Relaxed structures: Ga2NCl

In Ga2NCl, every Ga atom was replaced by Al or In. Each began in the structure of Ga2NCl, and the atoms and the lattice relaxed within its symmetry.

Al2NCl (P3m1), held on the lattice of Ga2NCl, relaxed in rVV10:
{"group": "P3m1", "cell": {"a": 3.293, "c": 34.061}, "sites": [["Al", "1a", 0, 0, 0.0482], ["Al", "1a", 0, 0, 0.4503], ["Al", "1a", 0, 0, 0.5469], ["Al", "1a", 0, 0, 0.9317], ["Al", "1b", "1/3", "2/3", 0.1912], ["Al", "1b", "1/3", "2/3", 0.3072], ["Al", "1c", "2/3", "1/3", 0.6927], ["Al", "1c", "2/3", "1/3", 0.7889], ["Cl", "1a", 0, 0, 0.1408], ["Cl", "1a", 0, 0, 0.3579], ["Cl", "1a", 0, 0, 0.8394], ["Cl", "1b", "1/3", "2/3", 0.5973], ["N", "1a", 0, 0, 0.6923], ["N", "1b", "1/3", "2/3", 0.4501], ["N", "1c", "2/3", "1/3", 0.048], ["N", "1c", "2/3", "1/3", 0.932]]}
